Relaxed structures: Cd3CaO4

Biaxial strain was applied to Cd3CaO4 in the (001) plane. Positive strain is tensile. Indices refer to the conventional cell of the ordered crystal (Cmmm). On the cubic axes of the simpler crystal in which Ca and Cd aren't told apart, (001) is of the type {110}. The atoms and the rest of the lattice relaxed, so that the only stress is the imposed one.

Cd3CaO4 (Cmmm), relaxed in HSE06 (VASP):
{"group": "Cmmm", "cell": {"a": 6.678, "b": 9.467, "c": 3.368}, "sites": [["Ca", "2b", 0, 0.5, 0], ["Cd", "2a", 0, 0, 0], ["Cd", "4f", 0.25, 0.25, 0.5], ["O", "4h", 0.249, 0.5, 0.5], ["O", "4i", 0, 0.2492, 0]]}

Cd3CaO4 (Cmmm), relaxed in MS-B86bl (VASP):
{"group": "Cmmm", "cell": {"a": 6.738, "b": 9.557, "c": 3.411}, "sites": [["Ca", "2b", 0, 0.5, 0], ["Cd", "2a", 0, 0, 0], ["Cd", "4f", 0.25, 0.25, 0.5], ["O", "4h", 0.2485, 0.5, 0.5], ["O", "4i", 0, 0.2489, 0]]}

Cd3CaO4 (Cmmm), relaxed in optB88-vdW (SIESTA):
{"group": "Cmmm", "cell": {"a": 6.718, "b": 9.536, "c": 3.392}, "sites": [["Ca", "2b", 0, 0.5, 0], ["Cd", "2a", 0, 0, 0], ["Cd", "4f", 0.25, 0.25, 0.5], ["O", "4h", 0.2471, 0.5, 0.5], ["O", "4i", 0, 0.2498, 0]]}

Cd3CaO4 (Cmmm), -0.5% biaxial strain in the (001) plane, relaxed in HSE06 (VASP):
{"group": "Cmmm", "cell": {"a": 6.645, "b": 9.419, "c": 3.383}, "sites": [["Ca", "2b", 0, 0.5, 0], ["Cd", "2a", 0, 0, 0], ["Cd", "4f", 0.25, 0.25, 0.5], ["O", "4h", 0.2487, 0.5, 0.5], ["O", "4i", 0, 0.249, 0]]}

Cd3CaO4 (Cmmm), -0.5% biaxial strain in the (001) plane, relaxed in PBEsol (VASP):
{"group": "Cmmm", "cell": {"a": 6.605, "b": 9.379, "c": 3.376}, "sites": [["Ca", "2b", 0, 0.5, 0], ["Cd", "2a", 0, 0, 0], ["Cd", "4f", 0.25, 0.25, 0.5], ["O", "4h", 0.2476, 0.5, 0.5], ["O", "4i", 0, 0.249, 0]]}

Cd3CaO4 (Cmmm), -0.5% biaxial strain in the (001) plane, relaxed in r2SCAN (VASP):
{"group": "Cmmm", "cell": {"a": 6.642, "b": 9.423, "c": 3.386}, "sites": [["Ca", "2b", 0, 0.5, 0], ["Cd", "2a", 0, 0, 0], ["Cd", "4f", 0.25, 0.25, 0.5], ["O", "4h", 0.2485, 0.5, 0.5], ["O", "4i", 0, 0.249, 0]]}

Cd3CaO4 (Cmmm), -0.5% biaxial strain in the (001) plane, relaxed in MS-B86bl (VASP):
{"group": "Cmmm", "cell": {"a": 6.704, "b": 9.509, "c": 3.425}, "sites": [["Ca", "2b", 0, 0.5, 0], ["Cd", "2a", 0, 0, 0], ["Cd", "4f", 0.25, 0.25, 0.5], ["O", "4h", 0.2484, 0.5, 0.5], ["O", "4i", 0, 0.2488, 0]]}

Cd3CaO4 (Cmmm), -0.5% biaxial strain in the (001) plane, relaxed in optB88-vdW (SIESTA):
{"group": "Cmmm", "cell": {"a": 6.685, "b": 9.487, "c": 3.408}, "sites": [["Ca", "2b", 0, 0.5, 0], ["Cd", "2a", 0, 0, 0], ["Cd", "4f", 0.25, 0.25, 0.5], ["O", "4h", 0.2469, 0.5, 0.5], ["O", "4i", 0, 0.2496, 0]]}

Cd3CaO4 (Cmmm), +0.5% biaxial strain in the (001) plane, relaxed in HSE06 (VASP):
{"group": "Cmmm", "cell": {"a": 6.711, "b": 9.514, "c": 3.353}, "sites": [["Ca", "2b", 0, 0.5, 0], ["Cd", "2a", 0, 0, 0], ["Cd", "4f", 0.25, 0.25, 0.5], ["O", "4h", 0.2492, 0.5, 0.5], ["O", "4i", 0, 0.2495, 0]]}

Cd3CaO4 (Cmmm), +0.5% biaxial strain in the (001) plane, relaxed in PBEsol (VASP):
{"group": "Cmmm", "cell": {"a": 6.671, "b": 9.473, "c": 3.345}, "sites": [["Ca", "2b", 0, 0.5, 0], ["Cd", "2a", 0, 0, 0], ["Cd", "4f", 0.25, 0.25, 0.5], ["O", "4h", 0.2481, 0.5, 0.5], ["O", "4i", 0, 0.2495, 0]]}

Cd3CaO4 (Cmmm), +0.5% biaxial strain in the (001) plane, relaxed in r2SCAN (VASP):
{"group": "Cmmm", "cell": {"a": 6.709, "b": 9.518, "c": 3.355}, "sites": [["Ca", "2b", 0, 0.5, 0], ["Cd", "2a", 0, 0, 0], ["Cd", "4f", 0.25, 0.25, 0.5], ["O", "4h", 0.2489, 0.5, 0.5], ["O", "4i", 0, 0.2495, 0]]}

Cd3CaO4 (Cmmm), +0.5% biaxial strain in the (001) plane, relaxed in MS-B86bl (VASP):
{"group": "Cmmm", "cell": {"a": 6.772, "b": 9.605, "c": 3.395}, "sites": [["Ca", "2b", 0, 0.5, 0], ["Cd", "2a", 0, 0, 0], ["Cd", "4f", 0.25, 0.25, 0.5], ["O", "4h", 0.2488, 0.5, 0.5], ["O", "4i", 0, 0.2492, 0]]}

Cd3CaO4 (Cmmm), +0.5% biaxial strain in the (001) plane, relaxed in optB88-vdW (SIESTA):
{"group": "Cmmm", "cell": {"a": 6.752, "b": 9.582, "c": 3.378}, "sites": [["Ca", "2b", 0, 0.5, 0], ["Cd", "2a", 0, 0, 0], ["Cd", "4f", 0.25, 0.25, 0.5], ["O", "4h", 0.2472, 0.5, 0.5], ["O", "4i", 0, 0.2499, 0]]}

Cd3CaO4 (Cmmm), +1% biaxial strain in the (001) plane, relaxed in HSE06 (VASP):
{"group": "Cmmm", "cell": {"a": 6.745, "b": 9.561, "c": 3.339}, "sites": [["Ca", "2b", 0, 0.5, 0], ["Cd", "2a", 0, 0, 0], ["Cd", "4f", 0.25, 0.25, 0.5], ["O", "4h", 0.2494, 0.5, 0.5], ["O", "4i", 0, 0.2497, 0]]}

Cd3CaO4 (Cmmm), +1% biaxial strain in the (001) plane, relaxed in PBEsol (VASP):
{"group": "Cmmm", "cell": {"a": 6.704, "b": 9.52, "c": 3.329}, "sites": [["Ca", "2b", 0, 0.5, 0], ["Cd", "2a", 0, 0, 0], ["Cd", "4f", 0.25, 0.25, 0.5], ["O", "4h", 0.2483, 0.5, 0.5], ["O", "4i", 0, 0.2497, 0]]}

Cd3CaO4 (Cmmm), +1% biaxial strain in the (001) plane, relaxed in r2SCAN (VASP):
{"group": "Cmmm", "cell": {"a": 6.743, "b": 9.566, "c": 3.341}, "sites": [["Ca", "2b", 0, 0.5, 0], ["Cd", "2a", 0, 0, 0], ["Cd", "4f", 0.25, 0.25, 0.5], ["O", "4h", 0.2491, 0.5, 0.5], ["O", "4i", 0, 0.2497, 0]]}

Cd3CaO4 (Cmmm), +1% biaxial strain in the (001) plane, relaxed in MS-B86bl (VASP):
{"group": "Cmmm", "cell": {"a": 6.805, "b": 9.652, "c": 3.381}, "sites": [["Ca", "2b", 0, 0.5, 0], ["Cd", "2a", 0, 0, 0], ["Cd", "4f", 0.25, 0.25, 0.5], ["O", "4h", 0.2491, 0.5, 0.5], ["O", "4i", 0, 0.2495, 0]]}

Cd3CaO4 (Cmmm), +1% biaxial strain in the (001) plane, relaxed in optB88-vdW (SIESTA):
{"group": "Cmmm", "cell": {"a": 6.786, "b": 9.63, "c": 3.365}, "sites": [["Ca", "2b", 0, 0.5, 0], ["Cd", "2a", 0, 0, 0], ["Cd", "4f", 0.25, 0.25, 0.5], ["O", "4h", 0.2475, 0.5, 0.5], ["O", "4i", 0, 0.2502, 0]]}

Cd3CaO4 (Cmmm), +1% biaxial strain in the (001) plane, other dimensions held, relaxed in HSE06 (VASP):
{"group": "Cmmm", "cell": {"a": 6.745, "b": 9.561, "c": 3.368}, "sites": [["Ca", "2b", 0, 0.5, 0], ["Cd", "2a", 0, 0, 0], ["Cd", "4f", 0.25, 0.25, 0.5], ["O", "4h", 0.2493, 0.5, 0.5], ["O", "4i", 0, 0.2494, 0]]}

Cd3CaO4 (Cmmm), +1% biaxial strain in the (001) plane, other dimensions held, relaxed in PBEsol (VASP):
{"group": "Cmmm", "cell": {"a": 6.704, "b": 9.52, "c": 3.36}, "sites": [["Ca", "2b", 0, 0.5, 0], ["Cd", "2a", 0, 0, 0], ["Cd", "4f", 0.25, 0.25, 0.5], ["O", "4h", 0.2481, 0.5, 0.5], ["O", "4i", 0, 0.2494, 0]]}

Cd3CaO4 (Cmmm), +1% biaxial strain in the (001) plane, other dimensions held, relaxed in r2SCAN (VASP):
{"group": "Cmmm", "cell": {"a": 6.743, "b": 9.566, "c": 3.371}, "sites": [["Ca", "2b", 0, 0.5, 0], ["Cd", "2a", 0, 0, 0], ["Cd", "4f", 0.25, 0.25, 0.5], ["O", "4h", 0.249, 0.5, 0.5], ["O", "4i", 0, 0.2494, 0]]}

Cd3CaO4 (Cmmm), +1% biaxial strain in the (001) plane, other dimensions held, relaxed in MS-B86bl (VASP):
{"group": "Cmmm", "cell": {"a": 6.805, "b": 9.652, "c": 3.411}, "sites": [["Ca", "2b", 0, 0.5, 0], ["Cd", "2a", 0, 0, 0], ["Cd", "4f", 0.25, 0.25, 0.5], ["O", "4h", 0.2488, 0.5, 0.5], ["O", "4i", 0, 0.2491, 0]]}

Cd3CaO4 (Cmmm), +1% biaxial strain in the (001) plane, other dimensions held, relaxed in optB88-vdW (SIESTA):
{"group": "Cmmm", "cell": {"a": 6.786, "b": 9.63, "c": 3.392}, "sites": [["Ca", "2b", 0, 0.5, 0], ["Cd", "2a", 0, 0, 0], ["Cd", "4f", 0.25, 0.25, 0.5], ["O", "4h", 0.2473, 0.5, 0.5], ["O", "4i", 0, 0.2499, 0]]}
